Relaxed structures from a DFT study of Cr on Cd's site in CdS (P63mc)

They can include metastable forms and reference structures, such as a clean host or a free molecule. Learned potentials proposed many of the starting structures, and made any amorphous part.

A periodic cell (Cd47CrS48, charge +1, atomic moments summing to 2.6 μB), relaxed in r2SCAN+rVV10:
96
Lattice="0 0 13.4722 12.4308 7.1769 0 0 14.3539 0" pbc="T T T"
Cd 2.062 5.95 0.017
Cd 8.355 9.588 0.007
Cd 2.064 13.059 0.02
Cd 6.202 13.152 0.001
Cd 10.281 13.194 0.023
Cd 12.427 16.719 0.004
S 0.008 2.414 2.274
S 4.13 2.4 2.519
S 2.076 5.973 2.54
S 6.214 5.981 2.535
S 0.004 9.563 2.54
S 4.152 9.564 2.53
S 8.304 9.582 2.533
S 2.066 13.147 2.541
S 6.213 13.163 2.536
S 10.339 13.169 2.546
S 8.28 16.759 2.524
S 10.377 20.343 2.521
Cd 2.064 1.196 3.303
Cd 10.374 8.378 3.315
Cd 12.416 11.976 3.315
Cd 4.154 4.784 3.386
Cd 8.294 4.796 3.365
Cd 2.08 8.377 3.38
Cd 6.225 8.373 3.373
Cd 4.151 11.954 3.376
Cd 8.273 11.971 3.394
Cd 6.21 15.558 3.364
Cd 10.349 15.57 3.379
Cd 12.427 19.125 3.385
S 2.05 1.209 5.838
S -0.001 4.764 5.848
S 10.393 8.389 5.848
S 4.137 4.778 5.923
S 8.303 4.798 5.905
S 2.08 8.359 5.916
S 6.236 8.378 5.912
S 4.139 11.96 5.911
S 8.296 11.956 5.929
S 10.357 15.541 5.915
S 6.202 15.559 5.902
S 12.427 19.142 5.919
Cd 0.01 2.4 6.734
Cd 4.12 2.38 6.735
Cd 2.054 5.964 6.739
Cd 6.219 5.98 6.729
Cd 10.366 6.008 6.737
Cd 0.004 9.563 6.728
Cd 4.153 9.563 6.741
Cd 8.318 9.558 6.738
Cd 10.379 13.147 6.737
Cd 2.071 13.178 6.712
Cd 6.215 13.162 6.726
Cd 8.283 16.753 6.725
S 0.029 2.403 9.27
S 2.043 5.956 9.292
S 6.214 5.972 9.269
S 10.37 6.016 9.291
S 8.336 9.544 9.294
S 0.011 9.557 9.266
S 4.159 9.552 9.283
S 10.388 13.141 9.287
S 2.083 13.167 9.264
S 6.223 13.153 9.264
S 4.118 16.722 9.289
S 8.289 16.75 9.269
Cd 4.143 4.778 10.08
Cd 8.295 4.789 10.089
Cd 2.08 8.362 10.099
Cd 6.238 8.364 10.101
Cd 10.415 8.393 10.136
Cd 0.01 11.951 10.062
Cd 4.154 11.951 10.086
Cd 8.292 11.957 10.072
Cd 2.061 15.529 10.127
Cd 6.22 15.546 10.088
Cd 10.361 15.55 10.083
Cd 12.427 11.944 10.161
S 4.12 4.765 12.624
S 8.321 4.835 12.634
S 2.068 8.331 12.643
S 6.292 8.37 12.644
S 4.143 11.935 12.628
S 8.273 11.957 12.614
S 6.173 15.552 12.634
S 10.338 15.553 12.628
S 12.429 19.105 12.605
S 1.907 1.167 12.735
S 10.616 8.501 12.745
S 12.347 11.829 12.765
Cr 0.092 2.434 13.446
Cd 4.097 2.381 13.462
Cd 6.207 5.968 13.47
Cd 4.171 9.53 13.463
Cd 8.261 16.774 13.456
Cd 10.414 20.35 13.465

A periodic cell (Cd23CrS24, charge +2, net moment 2 μB), relaxed in HSE06:
48
Lattice="8.2872 0 -6.7361 -4.1436 7.1769 -6.7361 4.1436 7.1769 6.7361" pbc="T T T"
S 4.117 4.779 -7.58
S 2.053 8.39 -7.613
S 6.202 8.352 -7.614
Cd 4.121 2.436 -6.684
Cr 8.278 2.389 -6.737
Cd 2.05 5.994 -6.729
Cd 6.153 5.973 -6.748
Cd 8.281 9.54 -6.726
Cd 4.139 9.57 -6.724
Cd 6.239 13.11 -6.744
S 8.292 2.391 -4.507
S 4.134 2.399 -4.16
S -2.063 5.969 -4.156
S 2.053 5.984 -4.185
S 6.214 5.982 -4.235
S 0.009 9.577 -4.228
S 4.15 9.576 -4.199
S 8.305 9.552 -4.183
S 6.226 13.161 -4.23
Cd 6.187 1.167 -3.401
Cd 0.018 4.743 -3.409
Cd 4.141 4.815 -3.383
Cd 8.275 4.834 -3.404
Cd -2.015 8.364 -3.401
Cd 2.082 8.379 -3.371
Cd 6.219 8.375 -3.374
Cd 8.272 11.945 -3.379
Cd 0.035 11.955 -3.371
Cd 4.153 11.967 -3.371
S 8.301 4.789 -0.879
S 4.147 4.795 -0.847
S 2.048 8.32 -0.832
S 6.264 8.369 -0.834
S 0.003 11.941 -0.838
S 4.11 12 -0.832
S 1.811 1.333 -0.727
S 0.005 4.491 -0.734
S 10.594 8.518 -0.733
Cd 4.144 9.564 -0.079
Cd 4.161 2.438 -0.005
Cd 6.227 5.982 0.01
Cd 2.122 5.965 0.054
Cd 2.033 13.11 0.056
S 4.148 9.569 2.479
S 2.087 5.986 2.578
S 6.229 6.002 2.554
Cd 2.107 8.4 3.326
Cd 6.18 8.387 3.33

A periodic cell (Cd23CrS24, charge +1, net moment 3 μB), relaxed in HSE06:
48
Lattice="8.2872 0 -6.7361 -4.1436 7.1769 -6.7361 4.1436 7.1769 6.7361" pbc="T T T"
S 4.113 4.779 -7.573
S 2.053 8.383 -7.616
S 6.18 8.392 -7.634
Cd 6.253 13.151 -6.765
Cd 4.188 2.411 -6.705
Cd 2.048 5.988 -6.729
Cd 6.127 6.03 -6.735
Cd 8.274 9.526 -6.731
Cd 4.121 9.59 -6.733
S 8.286 2.433 -4.476
S 4.139 2.395 -4.169
S -2.06 5.968 -4.164
S 2.04 5.984 -4.183
S 6.192 6.007 -4.208
S 0 9.565 -4.238
S 4.146 9.576 -4.204
S 8.316 9.551 -4.183
S 6.233 13.168 -4.233
Cd 6.229 1.199 -3.419
Cd 4.128 4.809 -3.376
Cd 8.268 4.816 -3.42
Cd -2.077 8.385 -3.439
Cd 2.072 8.38 -3.369
Cd 6.222 8.395 -3.355
Cd 0.023 11.944 -3.38
Cd 4.162 11.974 -3.385
Cd 8.281 11.95 -3.376
Cd 0.003 4.765 -3.322
S 8.304 4.804 -0.881
S 1.91 1.155 -0.761
S 4.117 4.771 -0.835
S 2.064 8.328 -0.826
S 6.275 8.369 -0.818
S 0.001 11.916 -0.843
S 4.142 11.952 -0.846
S -0.084 4.664 -0.707
S 10.584 8.491 -0.737
Cr 0.068 2.427 -0.058
Cd 4.106 2.374 -0.035
Cd 2.066 5.957 0.045
Cd 6.208 5.964 -0.014
Cd 4.161 9.546 -0.034
Cd 2.065 13.059 0.039
S 6.224 5.982 2.531
S 4.169 9.584 2.519
S 2.086 6.001 2.579
Cd 2.124 8.403 3.378
Cd 6.206 8.358 3.363

A periodic cell (Cd23CrS24, net moment 4 μB), relaxed in HSE06:
48
Lattice="8.2872 0 -6.7361 -4.1436 7.1769 -6.7361 4.1436 7.1769 6.7361" pbc="T T T"
Cd 4.142 4.796 -10.113
S 4.102 4.78 -7.572
S 2.055 8.385 -7.601
S 6.19 8.372 -7.578
Cd 4.189 2.381 -6.746
Cr 8.283 2.386 -6.737
Cd 2.042 5.991 -6.733
Cd 6.157 5.99 -6.729
Cd 4.122 9.588 -6.738
S 8.376 2.45 -4.295
S 4.154 2.378 -4.196
S -2.053 5.973 -4.179
S 2.05 5.976 -4.187
S 6.204 5.987 -4.19
S 0.028 9.566 -4.213
S 4.154 9.583 -4.201
S 8.293 9.58 -4.213
S 6.238 13.197 -4.234
Cd 6.293 1.248 -3.418
Cd 4.134 4.778 -3.378
Cd 8.296 4.806 -3.368
Cd -2.048 8.379 -3.38
Cd 2.092 8.372 -3.363
Cd 6.227 8.381 -3.374
Cd 4.171 11.991 -3.397
Cd 2.073 1.192 -3.323
Cd -0.005 4.76 -3.31
S 10.463 8.448 -0.883
S 4.139 11.947 -0.855
S 1.959 1.157 -0.768
S -0.095 4.688 -0.757
S 4.111 4.76 -0.834
S 8.294 4.811 -0.831
S 2.064 8.328 -0.823
S 6.246 8.364 -0.838
S -0.008 11.938 -0.846
Cd 4.086 2.351 -0.018
Cd 2.01 5.921 -0.002
Cd 6.185 5.967 -0.011
Cd 10.385 6.036 -0.046
Cd -0.009 9.547 -0.016
Cd 4.157 9.546 -0.028
Cd 2.068 13.102 0.016
S 2.085 5.991 2.535
S 6.224 5.992 2.531
S 4.179 9.578 2.507
Cd 2.096 8.395 3.314
Cd 4.16 4.782 3.351

A periodic cell (Cd23CrS24, charge -1, net moment 5 μB), relaxed in HSE06:
48
Lattice="8.2872 0 -6.7361 -4.1436 7.1769 -6.7361 4.1436 7.1769 6.7361" pbc="T T T"
Cd 4.156 4.801 -10.118
Cd 6.187 8.399 -10.117
S 4.131 4.773 -7.576
S 2.058 8.37 -7.57
S 6.21 8.356 -7.567
Cd 6.252 5.932 -6.769
Cd -2.088 6.033 -6.759
Cr 8.284 2.383 -6.722
Cd 2.063 5.971 -6.749
Cd 4.138 9.56 -6.747
S 8.296 2.393 -4.254
S 4.148 2.388 -4.207
S -2.054 5.989 -4.209
S 2.082 5.983 -4.208
S 6.23 5.979 -4.214
S 0.009 9.574 -4.201
S 4.156 9.575 -4.201
S 8.302 9.578 -4.207
S 6.219 13.166 -4.21
Cd 6.261 1.226 -3.386
Cd 8.302 4.74 -3.387
Cd 4.16 4.78 -3.379
Cd 2.078 8.376 -3.374
Cd 6.236 8.367 -3.384
Cd 4.153 11.977 -3.375
Cd 2.079 1.211 -3.322
Cd 0.007 4.787 -3.335
Cd 10.379 8.383 -3.324
S 2.009 1.23 -0.815
S -0.004 4.707 -0.827
S 4.133 4.779 -0.836
S 8.283 4.779 -0.834
S 2.063 8.357 -0.837
S 6.208 8.366 -0.844
S 10.402 8.406 -0.816
S -0.011 11.959 -0.835
S 4.126 11.958 -0.836
Cd 4.093 2.363 -0.02
Cd 2.015 5.94 -0.018
Cd 6.203 5.969 -0.011
Cd 10.349 6.032 -0.031
Cd 8.316 9.534 -0.021
Cd -0.008 9.566 -0.013
Cd 4.134 9.559 -0.005
S 2.072 5.997 2.531
S 6.219 5.994 2.531
S 4.154 9.576 2.517
Cd 4.143 4.794 3.358

A periodic cell (Cd23CrS24, charge +4), relaxed in HSE06:
48
Lattice="8.2872 0 -6.7361 -4.1436 7.1769 -6.7361 4.1436 7.1769 6.7361" pbc="T T T"
Cd 1.959 8.29 -10.09
S 4.141 4.773 -7.599
S 2.077 8.372 -7.606
S 6.21 8.387 -7.606
Cr 8.284 2.387 -6.73
Cd 4.027 2.474 -6.674
Cd 2.076 5.985 -6.711
Cd 6.068 6.052 -6.719
Cd 4.142 9.575 -6.709
Cd 8.285 9.562 -6.706
Cd 0.136 9.662 -6.706
Cd 6.221 13.009 -6.719
S 8.297 2.385 -4.649
S 4.149 2.416 -4.17
S -2.084 5.974 -4.16
S 2.062 5.998 -4.175
S 6.212 5.981 -4.243
S 0.001 9.578 -4.232
S 4.142 9.577 -4.2
S 8.28 9.555 -4.169
S 6.223 13.167 -4.24
Cd 0.022 4.757 -3.532
Cd 4.141 4.831 -3.386
Cd 8.261 4.925 -3.359
Cd -1.929 8.318 -3.352
Cd 2.089 8.389 -3.362
Cd 6.192 8.381 -3.366
Cd 0.047 11.946 -3.367
Cd 4.159 11.949 -3.36
Cd 8.256 11.942 -3.387
S 4.132 4.788 -0.862
S 8.277 4.782 -0.873
S 2.036 8.344 -0.828
S 6.251 8.346 -0.831
S 0.003 11.963 -0.846
S 4.147 11.997 -0.826
S 1.689 1.414 -0.69
S -0.001 4.345 -0.691
S 10.719 8.587 -0.676
Cd 4.145 9.562 -0.082
Cd 6.213 5.972 0.024
Cd 2.207 6.037 0.078
Cd 2.059 13 0.076
S 4.138 9.559 2.496
S 2.091 5.954 2.578
S 6.236 5.978 2.563
Cd 2.072 8.383 3.211
Cd 6.197 8.369 3.192

A periodic cell (Cd23CrS24, charge +4, net moment 4 μB), relaxed in HSE06:
48
Lattice="8.2872 0 -6.7361 -4.1436 7.1769 -6.7361 4.1436 7.1769 6.7361" pbc="T T T"
S 4.113 4.791 -7.578
S 6.214 8.339 -7.613
S 2.056 8.393 -7.617
Cd 4.149 9.564 -6.75
Cd 4.135 2.447 -6.68
Cr 8.283 2.391 -6.737
Cd 2.056 6.012 -6.735
Cd 6.177 5.954 -6.749
Cd 8.283 9.534 -6.725
Cd 6.251 13.129 -6.742
S 8.291 2.391 -4.504
S 4.132 2.392 -4.159
S -2.068 5.968 -4.16
S 2.045 5.983 -4.192
S 6.205 5.973 -4.228
S 8.305 9.546 -4.181
S 0.005 9.583 -4.228
S 4.148 9.568 -4.201
S 6.225 13.147 -4.226
Cd 6.197 1.168 -3.418
Cd 0.002 4.738 -3.39
Cd 4.123 4.798 -3.379
Cd 8.28 4.822 -3.41
Cd -2.029 8.367 -3.406
Cd 2.06 8.38 -3.376
Cd 6.212 8.355 -3.376
Cd 8.272 11.937 -3.373
Cd 0.021 11.958 -3.371
Cd 4.156 11.963 -3.377
S 8.316 4.79 -0.874
S 4.159 4.8 -0.842
S 2.051 8.317 -0.836
S 6.261 8.383 -0.832
S 0.01 11.932 -0.84
S 4.098 12.012 -0.837
S 1.82 1.332 -0.732
S 0.011 4.5 -0.734
S 10.595 8.52 -0.73
Cd 4.136 9.573 -0.072
Cd 4.156 2.429 -0.013
Cd 6.243 5.98 0.002
Cd 2.124 5.953 0.057
Cd 2.02 13.139 0.062
S 4.145 9.574 2.471
S 2.085 5.995 2.582
S 6.227 6.004 2.552
Cd 6.173 8.397 3.347
Cd 2.114 8.4 3.353

A periodic cell (Cd23CrS24, charge +2, net moment 2 μB), relaxed in DD-RSH-CAM:
48
Lattice="8.2872 0 -6.7361 -4.1436 7.1769 -6.7361 4.1436 7.1769 6.7361" pbc="T T T"
S 4.117 4.781 -7.58
S 2.055 8.39 -7.613
S 6.201 8.353 -7.614
Cd 4.116 2.44 -6.681
Cr 8.277 2.388 -6.738
Cd 2.05 5.995 -6.729
Cd 6.152 5.974 -6.748
Cd 8.28 9.54 -6.726
Cd 4.14 9.57 -6.723
Cd 6.239 13.104 -6.743
S 8.292 2.391 -4.495
S 4.134 2.399 -4.157
S -2.063 5.968 -4.154
S 2.053 5.984 -4.185
S 6.213 5.983 -4.236
S 0.01 9.577 -4.228
S 4.15 9.576 -4.198
S 8.304 9.551 -4.183
S 6.225 13.16 -4.23
Cd 6.186 1.166 -3.4
Cd 0.018 4.743 -3.412
Cd 4.141 4.816 -3.384
Cd 8.274 4.835 -3.404
Cd -2.014 8.363 -3.401
Cd 2.082 8.379 -3.37
Cd 6.218 8.374 -3.374
Cd 8.272 11.945 -3.379
Cd 0.036 11.955 -3.371
Cd 4.154 11.967 -3.37
S 8.3 4.788 -0.88
S 4.148 4.795 -0.847
S 2.047 8.32 -0.831
S 6.265 8.368 -0.834
S 0.005 11.939 -0.838
S 4.11 12.001 -0.831
S 1.823 1.327 -0.73
S 0.006 4.504 -0.737
S 10.58 8.511 -0.737
Cd 4.144 9.564 -0.082
Cd 4.164 2.439 -0.005
Cd 6.227 5.981 0.011
Cd 2.125 5.967 0.056
Cd 2.033 13.109 0.057
S 4.149 9.569 2.475
S 2.088 5.985 2.58
S 6.23 6.002 2.554
Cd 2.107 8.4 3.32
Cd 6.18 8.386 3.328

A periodic cell (Cd23CrS24, charge +1, net moment 3 μB), relaxed in DD-RSH-CAM:
48
Lattice="8.2872 0 -6.7361 -4.1436 7.1769 -6.7361 4.1436 7.1769 6.7361" pbc="T T T"
S 4.11 4.778 -7.574
S 2.057 8.381 -7.615
S 6.18 8.393 -7.633
Cd 6.252 13.154 -6.765
Cd 4.18 2.413 -6.703
Cd 2.049 5.988 -6.729
Cd 6.118 6.035 -6.733
Cd 8.274 9.526 -6.731
Cd 4.121 9.59 -6.733
S 8.283 2.422 -4.471
S 4.139 2.396 -4.167
S -2.063 5.97 -4.162
S 2.042 5.986 -4.183
S 6.194 6.007 -4.206
S 0 9.564 -4.237
S 4.146 9.575 -4.202
S 8.316 9.55 -4.184
S 6.233 13.167 -4.233
Cd 6.227 1.196 -3.417
Cd 4.128 4.809 -3.376
Cd 8.269 4.811 -3.422
Cd -2.077 8.386 -3.438
Cd 2.072 8.381 -3.369
Cd 6.222 8.395 -3.355
Cd 0.023 11.944 -3.381
Cd 8.28 11.949 -3.376
Cd 4.162 11.973 -3.386
Cd 0.003 4.769 -3.33
S 8.305 4.803 -0.883
S 1.932 1.145 -0.761
S 4.117 4.772 -0.835
S 2.063 8.329 -0.825
S 6.272 8.368 -0.818
S -0.001 11.916 -0.843
S 4.144 11.952 -0.847
S -0.091 4.679 -0.718
S 10.572 8.497 -0.733
Cr 0.078 2.43 -0.067
Cd 4.117 2.377 -0.033
Cd 2.067 5.959 0.045
Cd 6.209 5.963 -0.014
Cd 4.16 9.547 -0.035
Cd 2.065 13.049 0.044
S 6.225 5.982 2.531
S 4.168 9.584 2.52
S 2.085 6.002 2.581
Cd 2.122 8.404 3.381
Cd 6.207 8.357 3.36

A periodic cell (Cd23CrS24, net moment 4 μB), relaxed in DD-RSH-CAM:
48
Lattice="8.2872 0 -6.7361 -4.1436 7.1769 -6.7361 4.1436 7.1769 6.7361" pbc="T T T"
Cd 4.141 4.795 -10.112
S 4.1 4.78 -7.571
S 2.059 8.382 -7.596
S 6.189 8.374 -7.576
Cd 4.179 2.382 -6.746
Cr 8.283 2.387 -6.739
Cd 2.042 5.99 -6.733
Cd 6.153 5.993 -6.728
Cd 4.122 9.588 -6.736
S 8.37 2.446 -4.268
S 4.155 2.379 -4.196
S -2.055 5.972 -4.179
S 2.053 5.978 -4.188
S 6.203 5.988 -4.189
S 0.03 9.566 -4.212
S 4.154 9.583 -4.199
S 8.292 9.58 -4.213
S 6.237 13.196 -4.233
Cd 6.287 1.243 -3.41
Cd 4.133 4.779 -3.378
Cd 8.294 4.81 -3.365
Cd -2.044 8.377 -3.377
Cd 2.093 8.372 -3.363
Cd 6.226 8.382 -3.374
Cd 4.171 11.99 -3.398
Cd 2.076 1.191 -3.331
Cd -0.003 4.764 -3.318
S 10.437 8.432 -0.886
S 4.14 11.946 -0.857
S 1.984 1.147 -0.779
S -0.089 4.717 -0.768
S 4.112 4.761 -0.834
S 8.29 4.808 -0.83
S 2.065 8.334 -0.824
S 6.242 8.363 -0.839
S -0.009 11.936 -0.846
Cd 4.095 2.353 -0.018
Cd 2.017 5.929 -0.002
Cd 6.185 5.968 -0.011
Cd 10.38 6.027 -0.044
Cd -0.009 9.547 -0.016
Cd 4.157 9.547 -0.029
Cd 2.07 13.096 0.016
S 2.085 5.991 2.536
S 6.225 5.99 2.53
S 4.179 9.579 2.506
Cd 2.095 8.395 3.311
Cd 4.16 4.782 3.351

A periodic cell (Cd23CrS24, charge -1, net moment 5 μB), relaxed in DD-RSH-CAM:
48
Lattice="8.2872 0 -6.7361 -4.1436 7.1769 -6.7361 4.1436 7.1769 6.7361" pbc="T T T"
Cd 4.157 4.8 -10.118
Cd 6.189 8.397 -10.116
S 4.129 4.774 -7.576
S 2.059 8.37 -7.569
S 6.209 8.357 -7.565
Cd 6.249 5.935 -6.768
Cd -2.087 6.029 -6.758
Cr 8.283 2.383 -6.722
Cd 2.062 5.972 -6.75
Cd 4.138 9.56 -6.747
S 4.146 2.388 -4.207
S 8.297 2.395 -4.23
S -2.052 5.987 -4.208
S 2.082 5.984 -4.209
S 6.228 5.981 -4.212
S 0.011 9.574 -4.2
S 4.156 9.575 -4.201
S 8.301 9.578 -4.208
S 6.218 13.164 -4.208
Cd 6.259 1.225 -3.385
Cd 8.302 4.744 -3.385
Cd 4.159 4.78 -3.379
Cd 2.079 8.376 -3.374
Cd 6.236 8.368 -3.384
Cd 4.152 11.976 -3.376
Cd 2.078 1.21 -3.325
Cd 0.008 4.787 -3.336
Cd 10.378 8.383 -3.327
S 2.026 1.217 -0.822
S -0.005 4.73 -0.831
S 4.136 4.78 -0.835
S 8.282 4.778 -0.831
S 2.064 8.359 -0.838
S 6.207 8.367 -0.845
S 10.384 8.394 -0.824
S -0.011 11.956 -0.835
S 4.126 11.956 -0.837
Cd 4.094 2.363 -0.021
Cd 2.018 5.943 -0.019
Cd 6.204 5.971 -0.011
Cd 10.348 6.029 -0.031
Cd 8.314 9.535 -0.022
Cd -0.007 9.565 -0.013
Cd 4.134 9.56 -0.006
S 2.073 5.997 2.53
S 6.219 5.993 2.53
S 4.154 9.575 2.514
Cd 4.143 4.794 3.359

A periodic cell (Cd23CrS24, charge +4), relaxed in DD-RSH-CAM:
48
Lattice="8.2872 0 -6.7361 -4.1436 7.1769 -6.7361 4.1436 7.1769 6.7361" pbc="T T T"
Cd 1.944 8.279 -10.086
S 4.131 4.775 -7.597
S 2.081 8.372 -7.604
S 6.208 8.391 -7.605
Cr 8.281 2.392 -6.727
Cd 4.017 2.485 -6.663
Cd 2.074 5.99 -6.708
Cd 6.048 6.064 -6.713
Cd 4.142 9.574 -6.707
Cd 8.281 9.559 -6.704
Cd 0.151 9.669 -6.703
Cd 6.219 12.989 -6.713
S 8.294 2.385 -4.666
S 4.15 2.422 -4.163
S -2.091 5.973 -4.152
S 2.065 6.004 -4.172
S 6.208 5.983 -4.239
S 0.009 9.581 -4.23
S 4.144 9.577 -4.197
S 8.275 9.553 -4.168
S 6.224 13.159 -4.237
Cd 0.021 4.758 -3.56
Cd 4.139 4.834 -3.382
Cd 8.261 4.943 -3.354
Cd 2.09 8.393 -3.36
Cd 6.192 8.378 -3.363
Cd 0.05 11.945 -3.366
Cd 4.161 11.947 -3.36
Cd 8.253 11.936 -3.382
Cd -1.914 8.315 -3.349
S 4.142 4.791 -0.862
S 8.274 4.777 -0.872
S 2.032 8.342 -0.828
S 6.254 8.345 -0.83
S 0.001 11.953 -0.847
S 4.149 12 -0.828
S 1.667 1.422 -0.683
S -0.001 4.327 -0.686
S 10.74 8.598 -0.675
Cd 4.145 9.562 -0.102
Cd 6.219 5.973 0.027
Cd 2.226 6.04 0.087
Cd 2.054 12.977 0.087
S 4.141 9.56 2.475
S 2.096 5.954 2.583
S 6.239 5.973 2.564
Cd 2.077 8.386 3.184
Cd 6.196 8.368 3.164

A periodic cell (Cd23CrS24, charge +4, net moment 4 μB), relaxed in DD-RSH-CAM:
48
Lattice="8.2872 0 -6.7361 -4.1436 7.1769 -6.7361 4.1436 7.1769 6.7361" pbc="T T T"
S 4.111 4.792 -7.578
S 6.213 8.339 -7.614
S 2.057 8.395 -7.618
Cd 6.177 5.955 -6.75
Cr 8.282 2.39 -6.737
Cd 4.134 2.452 -6.675
Cd 2.058 6.015 -6.737
Cd 8.282 9.533 -6.727
Cd 4.149 9.564 -6.75
Cd 6.253 13.125 -6.743
S 8.292 2.392 -4.493
S 4.131 2.391 -4.156
S -2.066 5.966 -4.157
S 2.043 5.983 -4.192
S 6.204 5.975 -4.228
S 8.306 9.546 -4.181
S 0.005 9.583 -4.229
S 4.148 9.568 -4.198
S 6.226 13.147 -4.228
Cd 6.197 1.167 -3.418
Cd 0.002 4.736 -3.39
Cd 4.124 4.797 -3.381
Cd 8.278 4.822 -3.411
Cd -2.028 8.366 -3.407
Cd 2.057 8.379 -3.376
Cd 6.211 8.354 -3.377
Cd 8.271 11.938 -3.372
Cd 0.019 11.957 -3.372
Cd 4.158 11.965 -3.378
S 8.317 4.789 -0.875
S 4.159 4.802 -0.842
S 2.05 8.316 -0.835
S 6.264 8.384 -0.83
S 0.012 11.929 -0.84
S 4.097 12.013 -0.836
S 1.83 1.328 -0.735
S 0.012 4.511 -0.736
S 10.582 8.513 -0.734
Cd 4.135 9.573 -0.075
Cd 4.157 2.43 -0.014
Cd 6.245 5.978 0
Cd 2.125 5.954 0.06
Cd 2.019 13.14 0.064
S 4.145 9.574 2.466
S 2.084 5.995 2.584
S 6.227 6.004 2.553
Cd 2.116 8.4 3.349
Cd 6.173 8.398 3.347
